Tetragonal FeCo2Pt from first principles

The starting structure is a calculated one from the Alexandria database (agm004290996).

Our DFT code relaxed the cell in PBEsol, with our DFT code's soft PAW datasets, plane waves to 420 eV, Gaussian smearing of 0.1 eV. That geometry also served for the hybrid HSE06 (our DFT code) and r2SCAN (VASP). A copy was also relaxed with the machine-learned potential PET-OMat-S.

Computing times, on virtual CPUs of a shared AMD EPYC server
Method | k-points | One run
PBEsol (our DFT code) | 13×13×5 | 43 s on 1 CPU
r2SCAN (VASP) | 13×13×5 | not given
MVS (VASP) | 13×13×5 | not given
HSE06 (our DFT code) | 12×12×5 | 72 s on 8 CPUs
HSEsol (our DFT code) | 12×12×5 | 64 s on 8 CPUs
PET-OMat-S | n/a | under 1 s on 1 CPU
PBEsol+DMFT (w2dynamics) | 14×14×6 | not given
One run is the wall time to compute the 4-atom cell from scratch, at fixed geometry with those k-points, plus any analysis of its bands, orbitals and charges, which differs between methods. DMFT's k-points and times are for primitive cells, which can have fewer atoms, and one run covers its bands and all the iterations of its loop.

HSE06 tends to make a metal's bands too wide and its moments too large, so a GGA is often nearer to measurement. The density of states is a broadened average over interpolated bands, and can be 20% or more from the value at the Fermi level itself. Bulk FeCo2Pt was computed with parallel spins. At its relaxed geometry under PBEsol, the lower of two antiparallel starts ends within 15 meV per magnetic atom, so the true order is left open.

The crystal is tetragonal (P4mm). Its primitive cell in POSCAR format:
FeCo2Pt
1.0
0 -2.6225 0
-2.6225 0 0
0 0 -6.9596
Fe Co Pt
1 2 1
Direct
0 0 0.9995
0 0 0.5426
0.5 0.5 0.7609
0.5 0.5 0.2718

Property | PBEsol | HSE06 | PET-OMat-S | r2SCAN
Formation energy (eV/atom) | −0.035 | n/a | −0.059 | n/a
Spin moment per atom (μB) | 1.59 | 1.88 | n/a | 1.75
Volume per atom (Å³) | 11.97 | n/a | 12.45 | n/a
Bulk modulus (GPa) | 235 | n/a | 182 | n/a
Density of states at E_F (states/eV per atom) | 0.89 | 0.43 | n/a | 0.78
Shear modulus (GPa) | 105 | n/a | 74 | n/a

It has no band gap in PBEsol, and the states at the Fermi level are mainly Co d and Fe d. It has none in HSE06 or HSEsol either. r2SCAN in our DFT code has no result, as it relaxes the parent to another structure. The force field EAM has no result, as it relaxes the parent to another structure. Dynamical mean-field theory (PBEsol+DMFT in w2dynamics; U = 7.3 eV and J = 0.88 eV on Co d; U = 6.6 eV and J = 0.82 eV on Fe d) describes the paramagnet at 600 K. Such results depend on U and J. The paramagnet is a bad metal, in which d electrons of Fe scatter too strongly to form quasiparticles, so it has no mass enhancement. It has unscreened d moments of up to 2.3 μB.

At 0 K, PBEsol finds no imaginary vibration at the zone centre.